Relaxed structures from a DFT study of F on Te's site in ZnTe (F-43m)

They can include metastable forms and reference structures, such as a clean host or a free molecule. Learned potentials proposed many of the starting structures, and made any amorphous part.

A periodic cell (FTe26Zn27, charge +1), relaxed in r2SCAN+rVV10:
54
Lattice="9.1221 0 -9.1221 0 9.1221 -9.1221 9.1221 9.1221 0" pbc="T T T"
F 10.652 9.801 -16.733
Te 13.724 13.737 -16.674
Te 16.759 16.733 -16.668
Te 13.572 10.561 -13.801
Te 10.582 7.611 -13.722
Te 7.594 10.636 -13.678
Te 16.695 13.615 -13.656
Te 13.7 16.733 -13.665
Te 10.697 13.731 -13.642
Zn 12.16 6.156 -12.204
Zn 15.207 9.158 -12.17
Zn 12.185 12.097 -12.188
Zn 15.208 15.19 -12.159
Zn 9.133 9.136 -12.14
Te 10.595 4.61 -10.681
Te 7.591 7.608 -10.653
Te 13.712 13.608 -10.678
Te 13.685 7.622 -10.647
Te 4.563 10.633 -10.645
Te 10.636 10.65 -10.639
Te 7.603 13.7 -10.639
Te 10.698 16.723 -10.609
Te 16.835 10.563 -10.536
Zn 12.201 15.131 -9.158
Zn 9.14 6.159 -9.106
Zn 15.246 6.154 -9.124
Zn 6.106 9.133 -9.104
Zn 12.172 9.152 -9.13
Zn 15.227 12.1 -9.144
Zn 9.125 12.184 -9.12
Zn 0.198 9.067 -8.93
Te 7.566 4.604 -7.655
Te 4.528 7.603 -7.66
Te 10.648 7.645 -7.598
Te 7.605 10.652 -7.607
Te 13.68 10.65 -7.597
Te 10.645 13.681 -7.604
Zn 2.844 9.071 -6.285
Zn 3.045 3.064 -6.079
Zn 6.047 6.148 -6.085
Zn 12.158 6.161 -6.086
Zn 15.184 9.138 -6.092
Zn 9.118 9.155 -6.074
Zn 6.059 12.108 -6.061
Zn 9.091 15.134 -6.051
Zn 8.811 3.419 -5.765
Te 4.558 4.585 -4.564
Te 7.604 7.618 -4.563
Te 10.65 10.651 -4.563
Zn 12.147 9.133 -3.058
Zn 6.078 3.075 -3.038
Zn 9.122 6.144 -3
Zn 9.105 12.107 -3.017
Zn 3.357 3.416 -0.31

A periodic cell (FTe26Zn27, charge -1), relaxed in r2SCAN+rVV10:
54
Lattice="9.1221 0 -9.1221 0 9.1221 -9.1221 9.1221 9.1221 0" pbc="T T T"
Te 13.608 13.649 -16.781
F 10.631 9.513 -16.722
Te 16.72 16.656 -16.717
Zn 6.184 9.185 -15.201
Zn 15.132 12.17 -15.238
Zn 12.239 15.249 -15.192
Te 7.811 10.774 -13.891
Te 13.577 10.573 -13.798
Te 10.626 7.537 -13.682
Te 16.707 13.607 -13.675
Te 10.649 13.749 -13.697
Te 13.753 16.788 -13.697
Zn 9.117 9.186 -12.257
Zn 6.104 6.09 -12.189
Zn 15.209 9.178 -12.164
Zn 6.133 12.073 -12.218
Zn 12.161 12.177 -12.232
Zn 9.154 3.053 -12.096
Zn 3.17 9.213 -12.136
Te 13.691 7.624 -10.651
Te 7.601 7.672 -10.715
Te 10.655 10.65 -10.675
Te 13.732 13.631 -10.686
Te 7.602 13.673 -10.68
Te 10.728 16.72 -10.688
Te 10.682 4.542 -10.571
Te 4.486 10.81 -10.572
Te 16.838 10.581 -10.537
Zn 9.1 6.141 -9.197
Zn 6.05 9.223 -9.245
Zn 12.207 15.163 -9.173
Zn 6.161 3.061 -9.106
Zn 12.166 9.153 -9.115
Zn 9.124 12.171 -9.141
Zn 0.16 8.976 -9
Zn 11.27 3.2 -8.244
Te 4.591 7.608 -7.694
Te 7.622 4.635 -7.601
Te 10.65 7.611 -7.61
Te 7.589 10.65 -7.623
Te 13.721 10.656 -7.609
Te 10.665 13.669 -7.623
Zn 9.551 3.101 -6.498
Zn 2.904 8.979 -6.246
Zn 3.064 3.053 -6.076
Zn 6.069 6.128 -6.09
Zn 9.146 9.167 -6.097
Zn 9.105 15.138 -6.069
Te 4.596 4.559 -4.561
Te 7.603 7.643 -4.57
Te 10.666 10.655 -4.546
Zn 3.062 6.059 -3.016
Zn 9.117 6.119 -3.038
Zn 6.056 6.05 -0.025

A periodic cell (FTe26Zn27, atomic moments summing to 0.4 μB), relaxed in r2SCAN+rVV10:
54
Lattice="9.1221 0 -9.1221 0 9.1221 -9.1221 9.1221 9.1221 0" pbc="T T T"
F 10.642 9.813 -16.734
Te 13.683 13.715 -16.712
Te 16.75 16.742 -16.687
Zn 15.169 12.157 -15.201
Zn 18.221 15.172 -15.178
Te 13.589 10.596 -13.781
Te 10.604 7.622 -13.711
Te 7.649 10.695 -13.731
Te 16.704 13.64 -13.664
Te 10.657 13.716 -13.68
Te 13.7 16.751 -13.669
Zn 6.084 6.082 -12.162
Zn 12.16 6.133 -12.184
Zn 9.113 9.157 -12.17
Zn 15.203 9.17 -12.164
Zn 12.168 12.155 -12.199
Zn 9.125 3.036 -12.127
Te 7.589 7.626 -10.658
Te 13.705 13.637 -10.664
Te 10.635 4.591 -10.642
Te 13.684 7.626 -10.645
Te 16.819 10.598 -10.553
Te 4.512 10.694 -10.594
Te 10.641 10.656 -10.648
Te 7.599 13.699 -10.646
Te 10.68 16.739 -10.617
Zn 6.122 3.033 -9.122
Zn 12.104 3.097 -9.056
Zn 9.119 6.129 -9.128
Zn 15.225 6.13 -9.121
Zn 6.077 9.157 -9.133
Zn 12.164 9.155 -9.118
Zn 9.121 12.185 -9.125
Zn 12.194 15.17 -9.149
Zn 0.183 9.12 -8.942
Te 7.606 4.588 -7.611
Te 4.536 7.621 -7.641
Te 10.646 7.623 -7.601
Te 7.598 10.656 -7.605
Te 13.69 10.657 -7.598
Te 10.644 13.687 -7.604
Zn 2.852 9.127 -6.274
Zn 6.093 0.036 -6.07
Zn 3.046 3.064 -6.077
Zn 9.188 3.1 -6.135
Zn 6.064 6.132 -6.086
Zn 12.174 6.131 -6.071
Zn 9.128 9.154 -6.082
Te 4.563 4.582 -4.562
Te 7.602 7.627 -4.56
Te 10.647 10.655 -4.555
Zn 3.053 0.033 -3.031
Zn 6.079 3.051 -3.041
Zn 9.123 6.129 -3.021

A periodic cell (FTe26Zn27, atomic moments summing to 0.4 μB), relaxed in r2SCAN+rVV10:
54
Lattice="9.1221 0 -9.1221 0 9.1221 -9.1221 9.1221 9.1221 0" pbc="T T T"
Zn 15.219 15.223 -18.233
Zn 12.006 12.012 -18.066
F 9.917 10.663 -16.829
Te 13.651 13.672 -16.756
Te 16.728 16.776 -16.71
Zn 9.177 11.973 -15.445
Zn 15.203 12.218 -15.232
Zn 18.225 15.224 -15.219
Te 10.577 13.608 -13.784
Te 10.626 7.605 -13.673
Te 7.629 10.641 -13.743
Te 13.712 10.695 -13.651
Te 16.708 13.712 -13.68
Te 13.625 16.727 -13.681
Zn 9.121 3.093 -12.153
Zn 6.052 6.122 -12.169
Zn 9.097 9.163 -12.158
Zn 6.099 12.146 -12.169
Zn 12.102 12.206 -12.181
Zn 9.148 15.214 -12.159
Zn 12.163 6.065 -12.127
Zn 15.231 9.127 -12.125
Te 13.625 13.721 -10.664
Te 10.658 4.526 -10.584
Te 7.58 7.623 -10.649
Te 13.677 7.609 -10.629
Te 10.631 10.65 -10.639
Te 4.525 10.685 -10.61
Te 16.716 10.698 -10.62
Te 7.603 13.687 -10.647
Te 10.594 16.821 -10.574
Zn 9.111 6.102 -9.142
Zn 12.147 9.14 -9.107
Zn 6.076 9.177 -9.137
Zn 9.113 12.181 -9.116
Zn 15.149 12.215 -9.138
Zn 12.108 15.242 -9.127
Zn 9.121 0.197 -8.978
Te 7.61 4.543 -7.629
Te 4.573 7.597 -7.617
Te 10.627 7.603 -7.601
Te 7.596 10.653 -7.593
Te 13.668 10.657 -7.599
Te 10.631 13.689 -7.593
Zn 3.03 3.057 -6.066
Zn 6.105 6.063 -6.069
Zn 12.145 6.059 -6.088
Zn 9.124 9.142 -6.075
Zn 15.164 9.127 -6.06
Zn 3.249 8.963 -5.877
Te 7.604 7.606 -4.555
Te 4.562 4.558 -4.548
Te 10.626 10.661 -4.547
Zn 3.03 0.034 -3.01

A periodic cell (FTe26Zn27, atomic moments summing to 0.4 μB), relaxed in r2SCAN+rVV10:
54
Lattice="9.1221 0 -9.1221 0 9.1221 -9.1221 9.1221 9.1221 0" pbc="T T T"
Zn 11.94 11.98 -18.034
F 10.754 9.935 -16.874
Te 13.649 13.659 -16.775
Te 16.77 16.743 -16.726
Zn 15.168 12.168 -15.237
Te 10.635 7.627 -13.758
Te 13.609 10.589 -13.801
Te 7.622 10.669 -13.718
Te 16.72 13.636 -13.703
Te 10.674 13.72 -13.688
Te 13.707 16.729 -13.717
Zn 12.151 6.105 -12.187
Zn 9.146 9.137 -12.199
Zn 12.181 12.131 -12.219
Zn 15.222 15.196 -12.207
Zn 9.135 3.047 -12.141
Te 7.613 7.605 -10.693
Te 13.686 7.611 -10.665
Te 10.646 10.646 -10.671
Te 13.716 13.633 -10.697
Te 7.602 13.687 -10.66
Te 10.676 4.532 -10.629
Te 16.819 10.583 -10.59
Te 4.492 10.681 -10.599
Te 10.683 16.736 -10.641
Zn 9.152 6.105 -9.179
Zn 6.087 9.144 -9.187
Zn 15.234 12.123 -9.161
Zn 12.193 15.158 -9.176
Zn 15.211 6.102 -9.127
Zn 12.166 9.135 -9.145
Zn 9.121 12.17 -9.142
Zn 0.198 9.137 -8.98
Te 7.586 4.593 -7.66
Te 4.549 7.607 -7.679
Te 10.64 7.612 -7.625
Te 7.593 10.639 -7.634
Te 13.686 10.646 -7.623
Te 10.652 13.675 -7.629
Zn 2.897 9.141 -6.319
Zn 6.097 0.02 -6.115
Zn 3.042 3.048 -6.09
Zn 6.057 6.126 -6.101
Zn 12.195 6.107 -6.132
Zn 9.131 9.151 -6.105
Zn 9.114 15.177 -6.084
Zn 9.019 3.231 -5.996
Te 4.562 4.568 -4.579
Te 7.609 7.612 -4.584
Te 10.649 10.642 -4.567
Zn 3.075 0.018 -3.061
Zn 6.085 9.149 -3.064
Zn 6.05 3.044 -3.025
Zn 9.122 6.126 -3.026

A periodic cell (FTe63Zn64, charge +1), relaxed in r2SCAN+rVV10:
128
Lattice="-12.1628 0 12.1628 0 12.1628 12.1628 -12.1628 12.1628 0" pbc="T T T"
Zn -11.962 12.094 0.198
Zn -9.324 12.094 2.836
Zn -6.084 3.045 3.045
Zn -6.104 9.14 3.039
Zn -0.324 3.385 3.362
Te -10.689 10.634 4.537
Te -4.564 4.572 4.561
Te -7.61 7.607 4.554
Te -13.706 13.654 4.583
Zn -6.083 0.015 6.086
Zn -9.12 3.045 6.082
Zn -3.056 3.07 6.101
Zn -6.086 6.105 6.079
Zn -9.126 9.144 6.058
Zn -3.051 9.142 6.09
Zn -12.15 12.152 6.109
Zn -9.106 15.147 6.07
Te -7.605 4.572 7.601
Te -10.656 7.618 7.579
Te -4.562 7.61 7.602
Te -13.695 10.641 7.601
Te -7.612 10.649 7.589
Te -16.725 13.698 7.608
Te -10.644 13.681 7.608
Te -13.678 16.74 7.606
Zn -6.069 3.069 9.114
Zn -9.118 6.129 9.088
Zn -3.044 6.102 9.124
Zn -12.167 9.132 9.12
Zn -6.074 9.145 9.112
Zn -15.207 12.171 9.124
Zn -9.119 12.162 9.125
Zn -12.166 15.21 9.126
Zn -6.072 15.178 9.111
Zn -9.119 18.211 9.106
Zn -12.165 21.301 9.144
Te -10.689 4.6 10.61
Te -13.694 7.606 10.634
Te -7.599 7.62 10.637
Te -16.728 10.64 10.634
Te -4.55 10.646 10.649
Te -10.653 10.651 10.639
Te -19.749 13.651 10.626
Te -13.689 13.687 10.64
Te -7.6 13.678 10.642
Te -10.642 16.715 10.643
Te -13.678 19.767 10.65
Te -16.726 16.741 10.652
Zn -8.806 3.383 11.845
Zn -9.114 9.155 12.149
Zn -3.034 15.145 12.14
Zn -9.093 21.214 12.134
Zn -12.153 6.15 12.173
Zn -6.052 6.138 12.162
Zn -15.208 9.131 12.161
Zn -3.017 9.144 12.163
Zn -18.218 12.153 12.181
Zn -12.167 12.176 12.163
Zn -6.085 12.159 12.158
Zn -15.203 15.212 12.161
Zn -9.123 15.196 12.161
Zn -12.164 18.234 12.163
Zn -6.063 18.205 12.163
Te -13.716 4.598 13.637
Te -19.787 10.63 13.639
Te -16.747 7.615 13.671
Te -10.643 7.645 13.684
Te -13.69 10.65 13.675
Te -7.599 10.647 13.689
F -22.799 12.837 13.677
Te -16.718 13.682 13.684
Te -10.644 13.68 13.684
Te -4.567 13.68 13.684
Te -13.685 16.715 13.686
Te -7.602 16.711 13.685
Te -19.736 16.766 13.727
Te -16.7 19.786 13.699
Te -10.643 19.752 13.684
Te -13.66 22.798 13.727
Zn -15.238 6.126 15.209
Zn -9.133 6.153 15.197
Zn -6.08 9.136 15.207
Zn -12.179 9.154 15.213
Zn -15.202 12.162 15.208
Zn -9.124 12.168 15.205
Zn -3.072 12.151 15.19
Zn -18.256 15.151 15.219
Zn -12.166 15.197 15.204
Zn -15.221 18.213 15.207
Zn -9.124 18.238 15.204
Zn -12.192 21.217 15.23
Te -19.903 13.622 16.584
Te -13.689 7.617 16.728
Te -16.736 10.646 16.715
Te -10.639 10.646 16.729
Te -13.685 13.678 16.727
Te -7.6 13.683 16.728
Te -16.743 16.687 16.725
Te -10.643 16.712 16.726
Te -13.703 19.713 16.749
Te -19.753 19.77 16.737
Te -16.724 22.805 16.74
Te -22.763 16.763 16.755
Zn -9.12 9.135 18.248
Zn -18.301 12.171 18.186
Zn -12.169 12.159 18.244
Zn -18.245 18.222 18.247
Zn -15.206 21.271 18.248
Zn -12.167 6.132 18.277
Zn -15.215 15.179 18.253
Zn -12.164 18.208 18.262
Te -19.764 16.684 19.746
Te -13.677 10.645 19.776
Te -16.725 13.642 19.762
Te -10.642 13.68 19.76
Te -13.69 16.687 19.784
Te -16.725 19.746 19.765
Te -22.79 19.783 19.789
Te -19.751 22.804 19.769
Zn -9.14 12.148 21.258
Zn -15.151 12.171 21.337
Zn -12.186 15.147 21.291
Zn -15.205 18.23 21.284
Zn -18.241 21.27 21.284
Te -16.703 16.686 22.799
Te -19.739 19.709 22.785
Te -22.763 22.79 22.829
Te -13.546 13.619 22.941

A periodic cell (FTe63Zn64, charge -1), relaxed in r2SCAN+rVV10:
128
Lattice="-12.1628 0 12.1628 0 12.1628 12.1628 -12.1628 12.1628 0" pbc="T T T"
Zn -11.998 12.01 0.129
Zn -9.263 12.023 2.875
Zn -6.06 3.033 3.035
Zn -15.118 12.209 3.051
Te -13.472 13.79 4.348
Te -4.541 4.552 4.556
Te -7.59 7.593 4.554
Te -10.669 10.589 4.559
Zn -12.178 12.215 5.999
Zn -15.093 15.159 5.972
Zn -9.116 3.037 6.097
Zn -6.073 6.062 6.082
Zn -15.196 9.123 6.073
Zn -9.123 9.097 6.083
Zn -18.208 12.167 6.075
Te -7.594 4.551 7.617
Te -10.637 7.571 7.613
Te -4.556 7.604 7.595
Te -7.604 10.639 7.585
Te -13.668 10.673 7.551
Te -16.686 13.716 7.563
Te -10.637 13.68 7.574
Te -13.677 16.718 7.581
Zn -15.191 6.079 9.115
Zn -3.048 6.063 9.112
Zn -18.23 9.122 9.107
Zn -12.163 9.149 9.08
Zn -6.077 9.127 9.117
Zn -15.203 12.168 9.088
Zn -9.124 12.17 9.105
Zn -12.158 15.198 9.098
Zn -12.126 3.045 9.201
Zn -9.131 6.04 9.168
Zn -21.179 12.238 9.168
Zn -18.309 15.126 9.181
Te -13.697 7.648 10.609
Te -7.6 7.608 10.64
Te -10.637 10.644 10.628
Te -4.548 10.64 10.645
Te -16.731 10.667 10.616
Te -13.687 13.684 10.627
Te -7.589 13.676 10.632
Te -16.742 16.71 10.632
Te -10.631 16.707 10.626
Te -13.676 19.752 10.627
Te -10.613 4.53 10.732
Te -19.919 13.81 10.791
Zn -12.194 6.106 12.112
Zn -15.217 9.15 12.145
Zn -18.296 12.243 12.053
Zn -12.165 12.165 12.143
Zn -12.154 18.232 12.147
Zn -15.132 3.055 12.187
Zn -6.13 6.04 12.167
Zn -18.208 6.056 12.152
Zn -9.13 9.118 12.169
Zn -6.062 12.171 12.169
Zn -15.222 15.202 12.157
Zn -9.113 15.196 12.154
Zn -15.209 21.257 12.156
Zn -10.012 3.152 13.058
Te -19.742 10.63 13.611
Te -13.679 4.617 13.698
Te -16.729 7.618 13.67
Te -10.637 7.591 13.684
Te -13.681 10.649 13.677
Te -7.592 10.646 13.677
F -22.804 12.522 13.673
Te -16.747 13.682 13.666
Te -10.64 13.675 13.676
Te -4.529 13.682 13.68
Te -19.849 16.692 13.654
Te -13.682 16.715 13.672
Te -7.586 16.71 13.675
Te -16.739 19.734 13.674
Te -10.63 19.746 13.669
Te -13.683 22.747 13.703
Zn -11.73 3.061 14.774
Zn -15.211 6.101 15.202
Zn -18.262 9.142 15.18
Zn -12.152 9.12 15.191
Zn -15.215 12.182 15.182
Zn -9.113 12.163 15.205
Zn -18.322 15.203 15.163
Zn -12.165 15.201 15.198
Zn -15.229 18.209 15.201
Zn -9.112 18.236 15.196
Zn -21.231 18.261 15.237
Zn -12.181 21.218 15.217
Zn -18.209 21.312 15.197
Te -19.904 13.634 16.588
Te -13.691 7.627 16.73
Te -10.642 10.646 16.725
Te -16.738 10.658 16.708
Te -13.682 13.678 16.722
Te -7.589 13.679 16.726
Te -16.752 16.675 16.71
Te -10.631 16.709 16.718
Te -22.819 16.776 16.722
Te -13.699 19.706 16.741
Te -19.729 19.81 16.738
Te -16.673 22.833 16.703
Zn -12.162 6.102 18.248
Zn -15.21 9.155 18.244
Zn -18.312 12.19 18.175
Zn -21.308 15.214 18.176
Zn -15.211 15.194 18.248
Zn -18.235 18.237 18.226
Zn -9.106 9.149 18.256
Zn -12.142 12.183 18.258
Zn -12.16 18.204 18.267
Te -19.755 16.691 19.728
Te -13.672 10.658 19.775
Te -16.722 13.643 19.761
Te -10.628 13.685 19.789
Te -13.675 16.678 19.793
Te -22.789 19.776 19.768
Te -16.711 19.755 19.751
Te -19.736 22.83 19.767
Zn -18.228 15.199 21.268
Zn -21.269 18.219 21.252
Zn -24.309 21.3 21.289
Zn -15.137 12.191 21.352
Te -16.687 16.691 22.795
Te -19.732 19.718 22.777
Te -22.734 22.784 22.772
Te -13.547 13.633 22.945
Zn -21.253 21.242 24.291

A periodic cell (FTe63Zn64, atomic moments summing to 0.4 μB), relaxed in r2SCAN+rVV10:
128
Lattice="-12.1628 0 12.1628 0 12.1628 12.1628 -12.1628 12.1628 0" pbc="T T T"
Zn -11.984 12.124 0.174
Zn -9.307 12.122 2.854
Zn -6.078 3.035 3.043
Zn -6.101 9.131 3.034
Zn -15.19 12.172 3.047
Te -10.672 10.635 4.538
Te -13.601 13.714 4.476
Te -4.556 4.557 4.559
Te -7.606 7.599 4.556
Zn -15.17 15.193 6.049
Zn -9.12 3.035 6.085
Zn -6.082 6.085 6.081
Zn -9.128 9.132 6.061
Zn -18.234 12.164 6.09
Zn -12.177 12.172 6.062
Zn -9.121 15.177 6.053
Te -7.604 4.557 7.607
Te -10.648 7.601 7.593
Te -4.561 7.605 7.602
Te -13.685 10.648 7.592
Te -7.611 10.646 7.59
Te -16.722 13.701 7.605
Te -10.645 13.676 7.593
Te -13.675 16.723 7.595
Zn -15.2 6.074 9.125
Zn -9.123 6.082 9.124
Zn -3.044 6.08 9.121
Zn -12.166 9.127 9.113
Zn -6.079 9.133 9.117
Zn -21.276 12.172 9.134
Zn -15.208 12.163 9.117
Zn -9.127 12.164 9.12
Zn -12.162 15.2 9.118
Zn -6.074 15.186 9.116
Zn -9.117 18.22 9.108
Zn -12.159 21.293 9.142
Zn -12.163 3.019 9.153
Zn -18.279 15.193 9.157
Te -13.69 7.612 10.636
Te -7.601 7.607 10.645
Te -16.734 10.648 10.639
Te -10.644 10.638 10.641
Te -13.684 13.677 10.642
Te -7.599 13.675 10.644
Te -10.64 16.714 10.641
Te -13.679 19.758 10.646
Te -10.655 4.561 10.659
Te -4.551 10.642 10.652
Te -19.851 13.715 10.727
Te -16.733 16.723 10.653
Zn -18.263 12.173 12.148
Zn -9.104 21.24 12.141
Zn -15.172 3.018 12.162
Zn -12.17 6.102 12.153
Zn -6.086 6.088 12.173
Zn -15.212 9.127 12.159
Zn -9.124 9.124 12.166
Zn -12.166 12.158 12.159
Zn -6.076 12.16 12.169
Zn -15.208 15.199 12.164
Zn -9.124 15.194 12.16
Zn -12.161 18.232 12.164
Zn -6.062 18.211 12.164
Zn -15.182 21.295 12.167
Zn -9.258 3.046 12.3
Te -13.667 4.564 13.668
Te -16.731 7.6 13.677
Te -10.641 7.6 13.684
Te -19.786 10.635 13.652
Te -13.683 10.638 13.681
Te -7.6 10.639 13.687
F -22.806 12.775 13.675
Te -16.732 13.675 13.681
Te -10.644 13.673 13.681
Te -4.552 13.68 13.686
Te -19.782 16.721 13.701
Te -13.685 16.714 13.685
Te -7.601 16.708 13.685
Te -16.711 19.77 13.693
Te -10.643 19.755 13.682
Te -13.661 22.8 13.711
Zn -12.035 3.054 15.074
Zn -15.201 6.082 15.203
Zn -9.112 6.102 15.213
Zn -12.16 9.123 15.202
Zn -15.204 12.163 15.198
Zn -9.121 12.16 15.204
Zn -18.273 15.177 15.203
Zn -12.165 15.194 15.201
Zn -15.218 18.22 15.207
Zn -9.125 18.237 15.201
Zn -12.184 21.24 15.22
Zn -18.236 21.294 15.208
Te -19.89 13.633 16.597
Te -13.678 7.603 16.727
Te -16.734 10.644 16.712
Te -10.638 10.639 16.725
Te -13.681 13.675 16.726
Te -7.596 13.672 16.73
Te -22.787 16.722 16.708
Te -16.739 16.691 16.724
Te -10.641 16.709 16.723
Te -13.692 19.723 16.741
Te -19.754 19.774 16.734
Te -16.707 22.811 16.731
Zn -15.207 9.132 18.246
Zn -18.301 12.173 18.185
Zn -12.155 12.161 18.249
Zn -24.315 18.249 18.243
Zn -18.246 18.227 18.241
Zn -15.201 21.274 18.246
Zn -15.209 15.187 18.25
Zn -12.161 18.213 18.261
Zn -21.279 21.294 18.252
Te -19.763 16.691 19.749
Te -13.673 10.642 19.774
Te -16.724 13.651 19.763
Te -10.639 13.68 19.773
Te -13.685 16.693 19.785
Te -22.794 19.77 19.777
Te -16.723 19.751 19.764
Te -19.755 22.811 19.78
Zn -15.15 12.171 21.338
Zn -18.241 21.273 21.286
Te -16.702 16.692 22.802
Te -19.745 19.723 22.797
Te -22.774 22.797 22.823
Te -13.56 13.636 22.927

A periodic cell (FTe26Zn27, charge +1), relaxed in r2SCAN+rVV10:
54
Lattice="9.1221 0 -9.1221 0 9.1221 -9.1221 9.1221 9.1221 0" pbc="T T T"
Te 13.685 13.672 -16.68
Te 16.72 16.712 -16.687
F 10.951 10.36 -16.5
Zn 12.013 9.276 -15.368
Te 10.639 7.656 -13.745
Te 7.593 10.596 -13.68
Te 13.626 10.628 -13.74
Te 10.685 13.679 -13.673
Te 16.717 13.677 -13.684
Te 13.685 16.716 -13.68
Zn 6.084 6.079 -12.16
Zn 12.142 6.124 -12.21
Zn 9.146 9.101 -12.144
Zn 12.186 12.133 -12.147
Te 10.61 4.558 -10.659
Te 13.672 7.588 -10.653
Te 16.705 10.656 -10.665
Te 7.586 13.678 -10.651
Te 7.597 7.59 -10.646
Te 4.556 10.594 -10.641
Te 10.634 10.64 -10.644
Te 13.682 13.675 -10.65
Te 10.678 16.713 -10.644
Zn 3.062 6.062 -9.098
Zn 9.124 6.105 -9.119
Zn 15.192 6.084 -9.124
Zn 6.099 9.1 -9.096
Zn 12.15 9.117 -9.14
Zn 15.168 12.147 -9.122
Zn 9.112 12.169 -9.13
Te 7.576 4.562 -7.638
Te 4.507 7.643 -7.605
Te 10.635 7.6 -7.608
Te 7.6 10.64 -7.609
Te 13.655 10.634 -7.615
Te 10.632 13.675 -7.61
Zn 0.025 6.065 -6.059
Zn 6.035 6.122 -6.094
Zn 12.152 6.12 -6.091
Zn 9.102 9.118 -6.093
Zn 15.159 9.139 -6.1
Zn 6.097 12.135 -6.057
Zn 12.153 12.174 -6.087
Zn 8.902 3.263 -5.859
Te 4.55 4.559 -4.568
Te 7.591 7.59 -4.566
Te 10.627 10.632 -4.584
Zn 6.034 9.121 -3.085
Zn 12.144 9.138 -3.083
Zn 9.125 12.154 -3.074
Zn 6.064 3.038 -3.044
Zn 9.117 6.088 -3.04
Zn 3.229 3.225 -0.183
Zn 8.918 8.914 -0.204

A periodic cell (FTe26Zn27, charge +1), relaxed in HSE06:
54
Lattice="9.1221 0 -9.1221 0 9.1221 -9.1221 9.1221 9.1221 0" pbc="T T T"
F 10.648 9.818 -16.732
Te 13.73 13.74 -16.672
Te 16.755 16.728 -16.672
Te 13.573 10.552 -13.798
Te 10.591 7.606 -13.717
Te 7.586 10.63 -13.667
Te 16.703 13.619 -13.662
Te 13.705 16.733 -13.663
Te 10.695 13.735 -13.638
Zn 12.169 6.153 -12.204
Zn 15.207 9.152 -12.167
Zn 12.19 12.101 -12.189
Zn 15.209 15.181 -12.16
Zn 9.139 9.132 -12.139
Te 10.596 4.614 -10.69
Te 7.586 7.608 -10.658
Te 4.573 10.625 -10.655
Te 13.709 13.615 -10.668
Te 13.684 7.626 -10.646
Te 10.641 10.652 -10.642
Te 7.605 13.702 -10.639
Te 10.695 16.722 -10.613
Te 16.834 10.556 -10.537
Zn 12.197 15.134 -9.154
Zn 9.135 6.155 -9.112
Zn 15.244 6.153 -9.129
Zn 6.107 9.132 -9.102
Zn 12.172 9.152 -9.128
Zn 15.231 12.103 -9.146
Zn 9.123 12.184 -9.122
Zn 0.199 9.076 -8.927
Te 7.559 4.611 -7.653
Te 4.532 7.601 -7.655
Te 10.644 7.641 -7.601
Te 7.605 10.654 -7.603
Te 13.681 10.655 -7.6
Te 10.642 13.679 -7.602
Zn 2.839 9.079 -6.289
Zn 3.045 3.065 -6.079
Zn 6.045 6.147 -6.077
Zn 12.159 6.159 -6.084
Zn 15.183 9.135 -6.098
Zn 9.118 9.154 -6.073
Zn 6.058 12.107 -6.056
Zn 9.094 15.139 -6.051
Zn 8.814 3.407 -5.77
Te 4.558 4.582 -4.564
Te 7.604 7.621 -4.564
Te 10.646 10.656 -4.564
Zn 12.144 9.132 -3.062
Zn 6.078 3.078 -3.037
Zn 9.117 6.146 -3.001
Zn 9.101 12.108 -3.016
Zn 3.354 3.408 -0.308

A periodic cell (FTe26Zn27, net moment 1 μB), relaxed in HSE06:
54
Lattice="9.1221 0 -9.1221 0 9.1221 -9.1221 9.1221 9.1221 0" pbc="T T T"
F 10.64 9.799 -16.734
Te 13.685 13.715 -16.709
Te 16.742 16.735 -16.695
Zn 15.166 12.153 -15.196
Zn 18.221 15.177 -15.178
Te 13.589 10.585 -13.78
Te 10.615 7.616 -13.706
Te 7.655 10.702 -13.733
Te 16.707 13.642 -13.666
Te 10.66 13.717 -13.681
Te 13.702 16.757 -13.665
Zn 6.085 6.084 -12.162
Zn 12.167 6.128 -12.177
Zn 9.114 9.156 -12.175
Zn 15.206 9.171 -12.163
Zn 12.173 12.153 -12.201
Zn 9.12 3.034 -12.123
Te 7.586 7.634 -10.659
Te 10.641 10.657 -10.653
Te 13.704 13.642 -10.662
Te 10.63 4.593 -10.642
Te 13.686 7.635 -10.647
Te 4.511 10.702 -10.59
Te 7.601 13.7 -10.643
Te 10.674 16.731 -10.626
Te 16.818 10.59 -10.549
Zn 6.125 3.033 -9.126
Zn 9.116 6.132 -9.133
Zn 15.218 6.126 -9.128
Zn 6.071 9.158 -9.132
Zn 12.164 9.155 -9.12
Zn 9.122 12.184 -9.124
Zn 12.192 15.175 -9.147
Zn 12.084 3.096 -9.039
Zn 0.182 9.114 -8.944
Te 7.607 4.593 -7.616
Te 4.542 7.615 -7.632
Te 10.643 7.626 -7.601
Te 7.594 10.658 -7.605
Te 13.694 10.658 -7.6
Te 10.643 13.691 -7.603
Zn 2.852 9.124 -6.274
Zn 9.205 3.099 -6.156
Zn 6.098 0.037 -6.069
Zn 3.046 3.063 -6.079
Zn 6.069 6.126 -6.08
Zn 12.177 6.133 -6.069
Zn 9.126 9.156 -6.082
Te 4.561 4.581 -4.562
Te 7.6 7.633 -4.562
Te 10.647 10.659 -4.553
Zn 3.054 0.036 -3.025
Zn 6.08 3.054 -3.041
Zn 9.116 6.125 -3.027
